Relaxed structures: PtNi5

Films of PtNi5 with (110) faces were cut to different thicknesses. Each has the bulk's composition, and bare surfaces. Indices refer to the conventional cell of the ordered crystal (Pmmm). On the cubic axes of the simpler crystal in which Ni and Pt aren't told apart, (110) is of the type {111}. The in-plane lattice was held at the bulk's, and all atoms relaxed.

PtNi5 (Pmmm), spin-polarized, relaxed in PBE (VASP):
{"group": "Pmmm", "cell": {"a": 2.6, "b": 3.536, "c": 7.702}, "sites": [["Ni", "1h", 0.5, 0.5, 0.5], ["Ni", "2q", 0, 0, 0.3414], ["Ni", "2t", 0.5, 0.5, 0.1815], ["Pt", "1a", 0, 0, 0]]}

The (110) surface of PtNi5 (Pmmm), 4.2 Å film, spin-polarized, relaxed in PBE (VASP):
12
Lattice="7.7019 0 0 0 4.3894 0 0 0 15.0949" pbc="T T F"
Pt 0 2.857 6.445
Ni 1.354 0.627 6.535
Ni 6.348 0.627 6.535
Ni 3.851 0.631 6.58
Ni 2.6 2.821 6.557
Ni 5.102 2.821 6.557
Ni 2.6 1.336 8.538
Ni 5.102 1.336 8.538
Ni 3.851 3.526 8.515
Ni 1.354 3.53 8.56
Ni 6.348 3.53 8.56
Pt 0 1.3 8.65

The (110) surface of PtNi5 (Pmmm), 6.3 Å film, spin-polarized, relaxed in PBE (VASP):
18
Lattice="7.7019 0 0 0 4.3894 0 0 0 17.1899" pbc="T T F"
Pt 0 2.84 6.433
Ni 1.368 0.606 6.528
Ni 6.334 0.606 6.528
Ni 3.851 0.589 6.602
Ni 2.611 2.793 6.585
Ni 5.091 2.793 6.585
Pt 0 1.308 8.595
Ni 2.615 1.308 8.595
Ni 5.087 1.308 8.595
Ni 1.365 3.503 8.595
Ni 3.851 3.503 8.595
Ni 6.337 3.503 8.595
Ni 3.851 2.027 10.588
Ni 2.611 4.212 10.605
Ni 5.091 4.212 10.605
Ni 1.368 2.01 10.662
Ni 6.334 2.01 10.662
Pt 0 4.166 10.757

The (110) surface of PtNi5 (Pmmm), 8.4 Å film, spin-polarized, relaxed in PBE (VASP):
24
Lattice="7.7019 0 0 0 4.3894 0 0 0 19.2848" pbc="T T F"
Pt 0 2.818 6.411
Ni 1.381 0.582 6.533
Ni 6.321 0.582 6.533
Ni 3.851 0.569 6.63
Ni 2.61 2.765 6.59
Ni 5.092 2.765 6.59
Pt 0 1.299 8.579
Ni 2.618 1.285 8.629
Ni 5.084 1.285 8.629
Ni 1.374 3.483 8.594
Ni 3.851 3.47 8.616
Ni 6.328 3.483 8.594
Ni 1.374 1.983 10.69
Ni 3.851 1.996 10.668
Ni 6.328 1.983 10.69
Pt 0 4.166 10.706
Ni 2.618 4.181 10.656
Ni 5.084 4.181 10.656
Ni 3.851 0.508 12.655
Ni 2.61 2.701 12.694
Ni 5.092 2.701 12.694
Ni 1.381 0.494 12.752
Ni 6.321 0.494 12.752
Pt 0 2.648 12.873
